Crystal record: Fe2PdPt3Ni2 (Pmmm)

Fe2PdPt3Ni2 was modelled from Fe2CoPt3Ni2 (Pmmm; itself made from FePt2Ni by substitution) by replacing Co by Pd.

The geometry is from PBEsol (Quantum ESPRESSO, 45 Ry cutoff) under symmetry constraints. Single-point runs followed with LAK (VASP). Values from the machine-learned potential MACE-MPA-0 follow a separate relaxation.

Computing times, on virtual CPUs of a shared server
Method | k-points | One run
PBEsol (Quantum ESPRESSO) | 9×10×5 | 3.4 min on 16 CPUs
LAK (VASP) | 9×10×5 | not given
MACE-MPA-0 | n/a | under 1 s on 1 CPU
One run is the wall time to compute the 8-atom cell from scratch, at fixed geometry with those k-points, plus any analysis of its bands, orbitals and charges, which differs between methods.

Bulk Fe2PdPt3Ni2 was computed with parallel spins. At its relaxed geometry under PBEsol, one antiparallel start ends within 15 meV per magnetic atom, so the true order is left open.

Property | PBEsol | MACE-MPA-0 | LAK
Formation energy (eV/atom) | −0.170 | −0.178 | n/a
Spin moment per atom (μB) | 1.19 | n/a | 1.28
Volume per atom (Å³) | 13.12 | 13.73 | n/a
Bulk modulus (GPa) | n/a | 205 | n/a

It has no band gap in PBEsol, and the states at the Fermi level are mainly Fe d, Ni d and Pt d.

At 0 K, MACE-MPA-0 finds no imaginary vibration in a supercell of 32 atoms.

The crystal is orthorhombic (Pmmm). Its primitive cell in JSON:
{"lattice_angstrom": [[3.8036, 0.0, 0.0], [0.0, 3.8095, 0.0], [0.0, 0.0, 7.2448]], "species": ["Fe", "Fe", "Pd", "Ni", "Ni", "Pt", "Pt", "Pt"], "fractional": [[0.0, 0.0, 0.7493], [0.0, 0.0, 0.2507], [0.0, 0.5, 0.5], [0.5, 0.5, 0.7502], [0.5, 0.5, 0.2498], [0.5, 0.0, 0.0], [0.0, 0.5, 0.0], [0.5, 0.0, 0.5]]}